Relaxed structures: Mn2Fe4Ni

Films of Mn2Fe4Ni were cut with (0001) or (10-11) faces. Each has the bulk's composition, and bare surfaces. Indices refer to the conventional cell of the ordered crystal (R-3m). The in-plane lattice was held at the bulk's, and all atoms relaxed.

Mn2Fe4Ni (R-3m), relaxed in r2SCAN:
{"group": "R-3m", "cell": {"a": 2.423, "c": 41.822}, "sites": [["Fe", "6c", 0, 0, 0.0713], ["Fe", "6c", 0, 0, 0.3564], ["Mn", "6c", 0, 0, 0.216], ["Ni", "3b", 0, 0, 0.5]]}

The (0001) surface of Mn2Fe4Ni (R-3m), 13.9 Å film, spin-polarized, relaxed in PBEsol:
7
Lattice="2.4189 0 0 -1.2094 2.0948 0 0 0 24.9659" pbc="T T F"
Fe 0 1.397 6.483
Fe 0 0 8.523
Mn 1.209 0.698 10.415
Ni 0 1.397 12.483
Mn 0 0 14.551
Fe 1.209 0.698 16.443
Fe 0 1.397 18.483

The (0001) surface of Mn2Fe4Ni (R-3m), 13.9 Å film, spin-polarized, relaxed in r2SCAN (doubtful):
7
Lattice="2.4237 0 0 -1.2119 2.099 0 0 0 24.9659" pbc="T T F"
Fe 0 1.399 5.937
Fe 0 0 8.126
Mn 1.212 0.7 10.361
Ni 0 1.399 12.483
Mn 0 0 14.605
Fe 1.212 0.7 16.84
Fe 0 1.399 19.029

The (10-11) surface of Mn2Fe4Ni (R-3m), 10.5 Å film, spin-polarized, relaxed in PBEsol (doubtful):
35
Lattice="13.9749 0.0007 0 -0.2095 2.4098 0 0 0 23.1638" pbc="T T F"
Fe 3.014 0.262 6.471
Mn 9.004 0.783 6.768
Fe 0.868 1.289 7.072
Ni 6.83 1.808 7.359
Fe 12.736 2.321 7.657
Mn 4.873 0.424 7.89
Fe 10.842 0.942 8.285
Fe 2.739 1.452 8.598
Mn 8.745 1.974 8.878
Fe 0.814 0.071 9.124
Ni 6.795 0.591 9.466
Fe 12.724 1.106 9.804
Mn 4.629 1.616 10.053
Fe 10.604 2.136 10.367
Fe 2.765 0.24 10.666
Mn 8.744 0.76 10.975
Fe 0.648 1.27 11.27
Ni 6.568 1.785 11.582
Fe 12.488 2.3 11.894
Mn 4.602 0.4 12.189
Fe 10.582 0.92 12.498
Fe 2.532 1.434 12.796
Mn 8.508 1.954 13.111
Fe 0.622 0.054 13.36
Ni 6.552 0.569 13.698
Fe 12.532 1.089 14.04
Mn 4.392 1.596 14.286
Fe 10.397 2.118 14.566
Fe 2.504 0.218 14.879
Mn 8.473 0.736 15.274
Fe 0.401 1.249 15.507
Ni 6.307 1.762 15.805
Fe 12.269 2.28 16.092
Mn 4.342 0.377 16.396
Fe 10.332 0.898 16.693
